Relaxed structures: Nb3Rh

In Nb3Rh, every Rh atom was replaced by Ga, Sn, Ir or Au. Each began in the structure of Nb3Rh, and the atoms and the lattice relaxed within its symmetry.

Nb3Au (Pm-3n), held on the lattice of Nb3Rh, relaxed in PBE (Quantum ESPRESSO):
{"group": "Pm-3n", "cell": {"a": 5.163}, "sites": [["Au", "2a", 0, 0, 0], ["Nb", "6c", 0, 0.5, 0.25]]}
